Relaxed structures: WMo2Si6

Biaxial strain was applied to WMo2Si6 in the (010) plane. Positive strain is tensile. Indices refer to the conventional cell of the ordered crystal (C222). On the hexagonal axes of the simpler crystal in which Mo and W aren't told apart, (010) is of the type {10-10}. The atoms and the rest of the lattice relaxed, so that the only stress is the imposed one.

WMo2Si6 (C222), -1.5% biaxial strain in the (010) plane, relaxed in PBEsol (VASP):
{"group": "C222", "cell": {"a": 4.511, "b": 7.989, "c": 6.482}, "sites": [["Mo", "4k", 0.25, 0.25, 0.8333], ["Si", "4h", 0, 0.1641, 0.5], ["Si", "8l", 0.2452, 0.0823, 0.1658], ["W", "2c", 0, 0.5, 0.5]]}

WMo2Si6 (C222), -0.75% biaxial strain in the (010) plane, relaxed in PBEsol (VASP):
{"group": "C222", "cell": {"a": 4.545, "b": 7.956, "c": 6.532}, "sites": [["Mo", "4k", 0.25, 0.25, 0.8333], ["Si", "4h", 0, 0.1644, 0.5], ["Si", "8l", 0.2453, 0.0822, 0.1659], ["W", "2c", 0, 0.5, 0.5]]}

WMo2Si6 (C222), +0.75% biaxial strain in the (010) plane, relaxed in PBEsol (VASP):
{"group": "C222", "cell": {"a": 4.614, "b": 7.897, "c": 6.63}, "sites": [["Mo", "4k", 0.25, 0.25, 0.8334], ["Si", "4h", 0, 0.1649, 0.5], ["Si", "8l", 0.2453, 0.0821, 0.1661], ["W", "2c", 0, 0.5, 0.5]]}

WMo2Si6 (C222), +1.5% biaxial strain in the (010) plane, relaxed in PBEsol (VASP):
{"group": "C222", "cell": {"a": 4.648, "b": 7.872, "c": 6.68}, "sites": [["Mo", "4k", 0.25, 0.25, 0.8334], ["Si", "4h", 0, 0.1651, 0.5], ["Si", "8l", 0.2454, 0.0821, 0.1661], ["W", "2c", 0, 0.5, 0.5]]}

WMo2Si6 (C222), +1.5% biaxial strain in the (010) plane, other dimensions held, relaxed in PBEsol (VASP):
{"group": "C222", "cell": {"a": 4.648, "b": 7.925, "c": 6.68}, "sites": [["Mo", "4k", 0.25, 0.25, 0.8334], ["Si", "4h", 0, 0.1651, 0.5], ["Si", "8l", 0.2454, 0.0821, 0.1661], ["W", "2c", 0, 0.5, 0.5]]}
